Relaxed structures: SnSi2CGe2

Hydrostatic pressure was applied to SnSi2CGe2. The atoms and the lattice relaxed at each pressure.

SnSi2CGe2 (P3m1), at 2 GPa, relaxed in rev-vdW-DF2 (VASP):
{"group": "P3m1", "cell": {"a": 3.186, "c": 12.215}, "sites": [["C", "1b", "1/3", "2/3", 0.3763], ["Ge", "1a", 0, 0, 0.8131], ["Ge", "1c", "2/3", "1/3", 0.1372], ["Si", "1a", 0, 0, 0.0121], ["Si", "1c", "2/3", "1/3", 0.3399], ["Sn", "1b", "1/3", "2/3", 0.5714]]}

SnSi2CGe2 (P3m1), at 4 GPa, relaxed in rev-vdW-DF2 (VASP):
{"group": "P3m1", "cell": {"a": 3.161, "c": 12.11}, "sites": [["C", "1b", "1/3", "2/3", 0.3774], ["Ge", "1a", 0, 0, 0.8108], ["Ge", "1c", "2/3", "1/3", 0.1375], ["Si", "1a", 0, 0, 0.0103], ["Si", "1c", "2/3", "1/3", 0.3407], ["Sn", "1b", "1/3", "2/3", 0.5732]]}

SnSi2CGe2 (P3m1), at 8 GPa, relaxed in rev-vdW-DF2 (VASP):
{"group": "P3m1", "cell": {"a": 3.079, "c": 12.135}, "sites": [["C", "1b", "1/3", "2/3", 0.3821], ["Ge", "1a", 0, 0, 0.8044], ["Ge", "1c", "2/3", "1/3", 0.141], ["Si", "1a", 0, 0, 0.0028], ["Si", "1c", "2/3", "1/3", 0.3441], ["Sn", "1b", "1/3", "2/3", 0.5756]]}
